Relaxed structures: WMoO6

In WMoO6 at 7.5 GPa, every W atom was replaced by Cr, Se, Te or Re. Each began in the structure of WMoO6, and the atoms and the lattice relaxed at 7.5 GPa within its symmetry.

WMoO6 (P4/mmm), at 7.5 GPa, relaxed in PBEsol (VASP):
{"group": "P4/mmm", "cell": {"a": 3.762, "c": 7.523}, "sites": [["Mo", "1b", 0, 0, 0.5], ["O", "2e", 0, 0.5, 0.5], ["O", "2f", 0, 0.5, 0], ["O", "2g", 0, 0, 0.2508], ["W", "1a", 0, 0, 0]]}

WMoO6 (P4/mmm), at 7.5 GPa, relaxed in revTPSS (VASP):
{"group": "P4/mmm", "cell": {"a": 3.783, "c": 7.565}, "sites": [["Mo", "1b", 0, 0, 0.5], ["O", "2e", 0, 0.5, 0.5], ["O", "2f", 0, 0.5, 0], ["O", "2g", 0, 0, 0.2507], ["W", "1a", 0, 0, 0]]}

WMoO6 (P4/mmm), at 7.5 GPa, relaxed in optB88-vdW (SIESTA):
{"group": "P4/mmm", "cell": {"a": 3.79, "c": 7.581}, "sites": [["Mo", "1b", 0, 0, 0.5], ["O", "2e", 0, 0.5, 0.5], ["O", "2f", 0, 0.5, 0], ["O", "2g", 0, 0, 0.2502], ["W", "1a", 0, 0, 0]]}

SeMoO6 (P4/mmm), at 7.5 GPa, relaxed in PBEsol (VASP):
{"group": "P4/mmm", "cell": {"a": 3.684, "c": 7.268}, "sites": [["Mo", "1b", 0, 0, 0.5], ["O", "2e", 0, 0.5, 0.5], ["O", "2f", 0, 0.5, 0], ["O", "2g", 0, 0, 0.2433], ["Se", "1a", 0, 0, 0]]}

TeMoO6 (P4/mmm), at 7.5 GPa, relaxed in PBEsol (VASP):
{"group": "P4/mmm", "cell": {"a": 3.744, "c": 7.48}, "sites": [["Mo", "1b", 0, 0, 0.5], ["O", "2e", 0, 0.5, 0.5], ["O", "2f", 0, 0.5, 0], ["O", "2g", 0, 0, 0.2507], ["Te", "1a", 0, 0, 0]]}

ReMoO6 (P4/mmm), at 7.5 GPa, relaxed in PBEsol (VASP):
{"group": "P4/mmm", "cell": {"a": 3.739, "c": 7.487}, "sites": [["Mo", "1b", 0, 0, 0.5], ["O", "2e", 0, 0.5, 0.5], ["O", "2f", 0, 0.5, 0], ["O", "2g", 0, 0, 0.247], ["Re", "1a", 0, 0, 0]]}

ReMoO6 (P4/mmm), at 7.5 GPa, relaxed in revTPSS (VASP):
{"group": "P4/mmm", "cell": {"a": 3.761, "c": 7.535}, "sites": [["Mo", "1b", 0, 0, 0.5], ["O", "2e", 0, 0.5, 0.5], ["O", "2f", 0, 0.5, 0], ["O", "2g", 0, 0, 0.2464], ["Re", "1a", 0, 0, 0]]}

ReMoO6 (P4/mmm), at 7.5 GPa, relaxed in optB88-vdW (SIESTA):
{"group": "P4/mmm", "cell": {"a": 3.762, "c": 7.536}, "sites": [["Mo", "1b", 0, 0, 0.5], ["O", "2e", 0, 0.5, 0.5], ["O", "2f", 0, 0.5, 0], ["O", "2g", 0, 0, 0.2454], ["Re", "1a", 0, 0, 0]]}
